Relaxed structures: Ge3Si7

In Ge3Si7, one Si atom in 21 (site 6 of 7) was replaced by Al, P or Ga. All runs used one cell of 30 atoms, in which the atoms and the lattice relaxed.

Al substituting for Si (site 6 of 7) in Ge3Si7 (Cm), 1 in 21, relaxed in LDA:
30
Lattice="3.1524 -5.8026 5.5976 3.1524 5.8026 5.5976 -9.4739 0 0.0065" pbc="T T T"
Si -3.964 -0.001 2.242
Si -1.617 0.016 2.274
Ge -7.117 -1.934 3.361
Si -4.735 -1.934 3.352
Ge -7.07 1.949 3.391
Si -4.682 1.935 3.375
Si -0.793 -3.919 4.454
Si 1.538 -3.88 4.454
Si 1.538 0.012 4.454
Si -0.793 0.051 4.454
Si -0.794 3.868 4.503
Si 1.546 3.868 4.5
Si -3.966 -1.934 5.552
Al -1.55 -1.934 5.61
Si -3.908 1.913 5.577
Si -1.557 1.94 5.602
Si -1.557 5.797 5.602
Ge -4.744 -3.857 6.699
Ge 2.297 -3.864 6.71
Ge -4.744 -0.011 6.699
Ge 2.297 -0.004 6.71
Ge -4.727 3.868 6.662
Ge 2.319 3.868 6.747
Si -0.812 1.935 7.84
Si -0.777 -1.934 7.897
Si 1.554 -1.934 7.899
Si 1.536 1.918 7.872
Ge -3.918 -0.015 8.988
Si -1.53 -0.001 8.973
Si -0.756 0.021 11.175

Ga substituting for Si (site 6 of 7) in Ge3Si7 (Cm), 1 in 21, relaxed in LDA:
30
Lattice="3.1465 -5.7959 5.5855 3.1465 5.7959 5.5855 -9.4573 0 0.0073" pbc="T T T"
Si -3.955 0 2.238
Si -1.61 0.012 2.278
Ge -7.099 -1.932 3.367
Si -4.716 -1.932 3.35
Ge -7.065 1.942 3.383
Si -4.678 1.937 3.359
Si -0.806 -3.88 4.468
Si 1.527 -3.873 4.452
Si -0.806 0.016 4.468
Si 1.527 0.009 4.452
Si -0.799 3.864 4.489
Si 1.54 3.864 4.484
Si -3.919 -1.932 5.543
Ga -1.551 -1.932 5.598
Si -3.9 1.916 5.561
Si -1.553 1.932 5.587
Ge 2.299 -3.86 6.702
Ge -4.729 -3.849 6.676
Ge -4.729 -0.014 6.676
Ge 2.299 -0.004 6.702
Ge -4.717 3.864 6.655
Ge 2.314 3.864 6.731
Si -0.794 -1.932 7.84
Si -0.809 1.932 7.823
Si 1.539 -1.932 7.875
Si 1.536 1.92 7.863
Si -1.532 -0.005 8.945
Ge -3.918 -0.01 8.968
Si -0.754 0.016 11.147
Si 1.594 0 11.173
